TaNb5Cd3Ag (Amm2)

This crystal was derived from Ta3Au2 (I4/mmm) by replacing 25% of the Au by Ag in an ordered pattern, then replacing Au by Cd, then replacing 83.3% of the Ta by Nb in an ordered pattern.

Method
Structure relaxed by r2SCAN in our DFT code. Also run on that structure: LDA (VASP). Relaxed separately: PBEsol (our DFT code) and the machine-learned potential PET-MAD-S 1.6.

Computing times, on virtual CPUs of a shared AMD EPYC server
Method | k-points | One run
r2SCAN (our DFT code) | 7×7×7 | 2.4 min on 1 CPU
PBEsol (our DFT code) | 7×7×7 | 1.8 min on 1 CPU
LDA (VASP) | 7×7×7 | not given
PET-MAD-S 1.6 | n/a | under 1 s on 1 CPU
One run is the wall time to compute the 10-atom cell from scratch, at fixed geometry with those k-points, plus any analysis of its bands, orbitals and charges, which differs between methods.

The density of states is a broadened average over interpolated bands, and can be 20% or more from the value at the Fermi level itself.

Structure
The crystal is orthorhombic (Amm2). Its primitive cell in extended XYZ format, in Å:
10
Lattice="3.3835 3.3835 0 3.3838 -3.3838 0 -1.6917 -1.6917 -8.1991" pbc="T T T"
Ta 1.692 1.692 -8.195
Nb 1.692 -1.692 -8.19
Nb 1.692 1.692 -1.431
Nb 1.692 -1.692 -1.438
Nb 3.384 0 -6.743
Nb 0 0 -6.747
Ag 1.692 1.692 -4.945
Cd 1.692 -1.692 -4.926
Cd 3.384 0 -3.289
Cd 0 0 -3.291

Properties
Property | r2SCAN | PBEsol | PET-MAD-S 1.6 | LDA
Formation energy (eV/atom) | 0.103 | 0.099 | 0.104 | n/a
Volume per atom (Å³) | 18.77 | 18.24 | 18.72 | n/a
Bulk modulus (GPa) | n/a | 132 | 122 | n/a
Density of states within 0.4 eV of E_F (states/eV per atom) | 0.59 | 0.64 | n/a | 0.66
Shear modulus (GPa) | n/a | 53 | 46 | n/a
Debye temperature from elasticity (K) | n/a | 292 | 274 | n/a

It has no band gap in r2SCAN.

Stability
At 0 K, r2SCAN finds no imaginary vibration at the zone centre. In r2SCAN it is unstable against its elements.